Relaxed structures: In3AlP2Sb2

In In3AlP2Sb2, every P atom was replaced by N or As. Each began in the structure of In3AlP2Sb2, and the atoms and the lattice relaxed within its symmetry.

In3AlP2Sb2 (P-4m2), relaxed in PBEsol (GPAW):
{"group": "P-4m2", "cell": {"a": 4.311, "c": 12.056}, "sites": [["Al", "1b", 0.5, 0.5, 0], ["In", "1c", 0.5, 0.5, 0.5], ["In", "2e", 0, 0, 0.2137], ["P", "2g", 0, 0.5, 0.0957], ["Sb", "2g", 0, 0.5, 0.6428]]}

In3AlP2Sb2 (P-4m2), relaxed in r2SCAN (VASP):
{"group": "P-4m2", "cell": {"a": 4.326, "c": 12.177}, "sites": [["Al", "1b", 0.5, 0.5, 0], ["In", "1c", 0.5, 0.5, 0.5], ["In", "2e", 0, 0, 0.2135], ["P", "2g", 0, 0.5, 0.0952], ["Sb", "2g", 0, 0.5, 0.643]]}

In3AlP2Sb2 (P-4m2), relaxed in LDA (VASP):
{"group": "P-4m2", "cell": {"a": 4.284, "c": 11.968}, "sites": [["Al", "1b", 0.5, 0.5, 0], ["In", "1c", 0.5, 0.5, 0.5], ["In", "2e", 0, 0, 0.2134], ["P", "2g", 0, 0.5, 0.0955], ["Sb", "2g", 0, 0.5, 0.643]]}

In3AlP2Sb2 (P-4m2), relaxed in mBEEF (VASP):
{"group": "P-4m2", "cell": {"a": 4.307, "c": 12.213}, "sites": [["Al", "1b", 0.5, 0.5, 0], ["In", "1c", 0.5, 0.5, 0.5], ["In", "2e", 0, 0, 0.2152], ["P", "2g", 0, 0.5, 0.0963], ["Sb", "2g", 0, 0.5, 0.642]]}

In3AlAs2Sb2 (P-4m2), relaxed in PBEsol (GPAW):
{"group": "P-4m2", "cell": {"a": 4.388, "c": 12.313}, "sites": [["Al", "1b", 0.5, 0.5, 0], ["As", "2g", 0, 0.5, 0.1016], ["In", "1c", 0.5, 0.5, 0.5], ["In", "2e", 0, 0, 0.2235], ["Sb", "2g", 0, 0.5, 0.638]]}

In3AlAs2Sb2 (P-4m2), relaxed in LDA (VASP):
{"group": "P-4m2", "cell": {"a": 4.359, "c": 12.216}, "sites": [["Al", "1b", 0.5, 0.5, 0], ["As", "2g", 0, 0.5, 0.1012], ["In", "1c", 0.5, 0.5, 0.5], ["In", "2e", 0, 0, 0.223], ["Sb", "2g", 0, 0.5, 0.6382]]}

In3AlAs2Sb2 (P-4m2), relaxed in mBEEF (VASP):
{"group": "P-4m2", "cell": {"a": 4.385, "c": 12.439}, "sites": [["Al", "1b", 0.5, 0.5, 0], ["As", "2g", 0, 0.5, 0.1014], ["In", "1c", 0.5, 0.5, 0.5], ["In", "2e", 0, 0, 0.2238], ["Sb", "2g", 0, 0.5, 0.6379]]}

In3AlAs2Sb2 (P-4m2), held on the lattice of In3AlP2Sb2, relaxed in HSE06 (VASP):
{"group": "P-4m2", "cell": {"a": 4.317, "c": 12.182}, "sites": [["Al", "1b", 0.5, 0.5, 0], ["As", "2g", 0, 0.5, 0.1005], ["In", "1c", 0.5, 0.5, 0.5], ["In", "2e", 0, 0, 0.2226], ["Sb", "2g", 0, 0.5, 0.6385]]}

In3AlAs2Sb2 (P-4m2), held on the lattice of In3AlP2Sb2, relaxed in PBEsol (GPAW):
{"group": "P-4m2", "cell": {"a": 4.311, "c": 12.055}, "sites": [["Al", "1b", 0.5, 0.5, 0], ["As", "2g", 0, 0.5, 0.1006], ["In", "1c", 0.5, 0.5, 0.5], ["In", "2e", 0, 0, 0.2228], ["Sb", "2g", 0, 0.5, 0.6384]]}

In3AlAs2Sb2 (P-4m2), held on the lattice of In3AlP2Sb2, relaxed in r2SCAN (VASP):
{"group": "P-4m2", "cell": {"a": 4.326, "c": 12.178}, "sites": [["Al", "1b", 0.5, 0.5, 0], ["As", "2g", 0, 0.5, 0.0998], ["In", "1c", 0.5, 0.5, 0.5], ["In", "2e", 0, 0, 0.2221], ["Sb", "2g", 0, 0.5, 0.6388]]}

In3AlAs2Sb2 (P-4m2), held on the lattice of In3AlP2Sb2, relaxed in LDA (VASP):
{"group": "P-4m2", "cell": {"a": 4.284, "c": 11.968}, "sites": [["Al", "1b", 0.5, 0.5, 0], ["As", "2g", 0, 0.5, 0.1002], ["In", "1c", 0.5, 0.5, 0.5], ["In", "2e", 0, 0, 0.2223], ["Sb", "2g", 0, 0.5, 0.6386]]}

In3AlAs2Sb2 (P-4m2), held on the lattice of In3AlP2Sb2, relaxed in mBEEF (VASP):
{"group": "P-4m2", "cell": {"a": 4.307, "c": 12.212}, "sites": [["Al", "1b", 0.5, 0.5, 0], ["As", "2g", 0, 0.5, 0.1011], ["In", "1c", 0.5, 0.5, 0.5], ["In", "2e", 0, 0, 0.224], ["Sb", "2g", 0, 0.5, 0.6378]]}
